NaLuMn2O6 (Pmn21)

The starting structure is that of NaLuTi2O6 (Pmn21), with Ti replaced by Mn. With the Lu_3 pseudopotential, Lu's bonds to O and F come out up to about 1% shorter than in all-electron runs with the same functional, and volumes up to 4% smaller.

Method
VASP relaxed the atoms and the lattice in PBE+U, with PBE PAW potentials (O, Na_pv, Mn_pv, Lu_3), a 520 eV cutoff, Gaussian smearing of 0.05 eV, U = 3.9 eV on Mn d and 3×4×5 k-points along the computed cell's own vectors. r2SCAN was run once at that geometry, with no U, from the same starting spins. The spins are collinear and spin–orbit coupling is left out, so no moment has an orbital part. An atom's moment is the part within a sphere round it, so the atoms' moments needn't add up to the cell's. In a test, such moments on V to Ni lay typically 0.2 to 0.4 μB from measured ordered moments. In a test, a search of spin orders like the one below ended with antiparallel spins for three in four known antiferromagnets, and with parallel ones for seven in eight ferromagnets.

Computing times, on virtual CPUs of a shared server
Method | k-points | Work | Runs | Total CPU time
PBE+U (VASP) | 3×4×5 | 1 cell of 20 atoms, relaxed | 4 | 50 min
r2SCAN (VASP) | 3×4×5 | 1 cell of 20 atoms, fixed geometry | 1 | 31 min
A total includes any relaxation, mostly from another method's geometry, and further runs for band edges, spin states, other properties or references, whose cells and meshes can differ.

The PBE+U formation energy is against the pure elements, each relaxed by the same method but with no U on Mn. It includes the fitted corrections of Wang et al. (2021) that the Materials Project uses: −0.687 eV for each O and −1.668 eV for each Mn. In a test on known compounds, such values lay typically 0.05 eV per atom from measured enthalpies, and over 0.18 in one case of ten. It doesn't show whether the crystal is stable against other compounds.

Structure
The crystal is orthorhombic (Pmn21). Its 20-atom cell in POSCAR format:
NaLuMn2O6
1.0
7.4245 0 0
0 5.3924 0
0 0 5.1867
O Na Mn Lu
12 2 4 2
Direct
0.5 0.7828 0.9134
0.5 0.2743 0.6098
0 0.7257 0.1098
0 0.2172 0.4134
0.3032 0.4441 0.1905
0.7015 0.9622 0.2918
0.7985 0.0378 0.7918
0.1968 0.5559 0.6905
0.2015 0.0378 0.7918
0.8032 0.5559 0.6905
0.6968 0.4441 0.1905
0.2985 0.9622 0.2918
0.5 0.7009 0.4891
0 0.2991 0.9891
0.2496 0.2585 0.5013
0.7496 0.7415 0.0013
0.7504 0.2585 0.5013
0.2504 0.7415 0.0013
0.5 0.1798 0.0206
0 0.8202 0.5206

Spin moments in μB, in the same order of atoms:
PBE+U: −0.08 −0.06 −0.06 −0.08 −0.07 −0.07 −0.07 −0.07 −0.07 −0.07 −0.07 −0.07 0.00 0.00 3.16 3.16 3.16 3.16 0.02 0.02
r2SCAN: 0.01 0.01 0.01 0.01 0.01 0.02 0.02 0.01 0.02 0.01 0.01 0.02 0.00 0.00 2.88 2.88 2.88 2.88 0.02 0.02

Results
Net spin moment of the 20-atom cell: PBE+U gives 12.00 μB, r2SCAN gives 12.00 μB
Formation energy: PBE+U gives −2.407 eV/atom
Volume: PBE+U gives 10.38 Å³ per atom

In PBE+U the state given has parallel spins, and a gap at the computed k-points. Its spins started with sizes of 5 μB on Mn. The crystal was first relaxed from a start with parallel spins, and two other patterns of signs were then tried at that geometry. The first state is the one given. The nearest other had antiparallel spins that cancel, and lay 13 meV per atom of Mn above it. An order that wasn't tried may lie lower. The relaxation kept the symmetry of the atoms and their starting spins. Any distortions of under 0.02 Å were then averaged out.